Relaxed structures: RuCoNiSi6

In RuCoNiSi6, every Si atom was replaced by Al or Ge. Each began in the structure of RuCoNiSi6, and the atoms and the lattice relaxed within its symmetry.

RuCoNiAl6 (P3m1), relaxed in PBE:
{"group": "P3m1", "cell": {"a": 4.052, "c": 9.975}, "sites": [["Al", "1a", 0, 0, 0.0921], ["Al", "1a", 0, 0, 0.5797], ["Al", "1b", "1/3", "2/3", 0.2599], ["Al", "1b", "1/3", "2/3", 0.7441], ["Al", "1c", "2/3", "1/3", 0.415], ["Al", "1c", "2/3", "1/3", 0.9097], ["Co", "1a", 0, 0, 0.3362], ["Ni", "1c", "2/3", "1/3", 0.6624], ["Ru", "1b", "1/3", "2/3", 0.001]]}

RuCoNiGe6 (P3m1), relaxed in PBE:
{"group": "P3m1", "cell": {"a": 4.07, "c": 10.126}, "sites": [["Co", "1a", 0, 0, 0.342], ["Ge", "1a", 0, 0, 0.1015], ["Ge", "1a", 0, 0, 0.5802], ["Ge", "1b", "1/3", "2/3", 0.2562], ["Ge", "1b", "1/3", "2/3", 0.7433], ["Ge", "1c", "2/3", "1/3", 0.4125], ["Ge", "1c", "2/3", "1/3", 0.9086], ["Ni", "1c", "2/3", "1/3", 0.6597], ["Ru", "1b", "1/3", "2/3", 0.9961]]}

RuCoNiAl6 (P3m1), held on the lattice of RuCoNiSi6, relaxed in PBE:
{"group": "P3m1", "cell": {"a": 3.838, "c": 9.7}, "sites": [["Al", "1a", 0, 0, 0.0972], ["Al", "1a", 0, 0, 0.5787], ["Al", "1b", "1/3", "2/3", 0.2591], ["Al", "1b", "1/3", "2/3", 0.7435], ["Al", "1c", "2/3", "1/3", 0.418], ["Al", "1c", "2/3", "1/3", 0.904], ["Co", "1a", 0, 0, 0.3371], ["Ni", "1c", "2/3", "1/3", 0.6615], ["Ru", "1b", "1/3", "2/3", 0.0009]]}
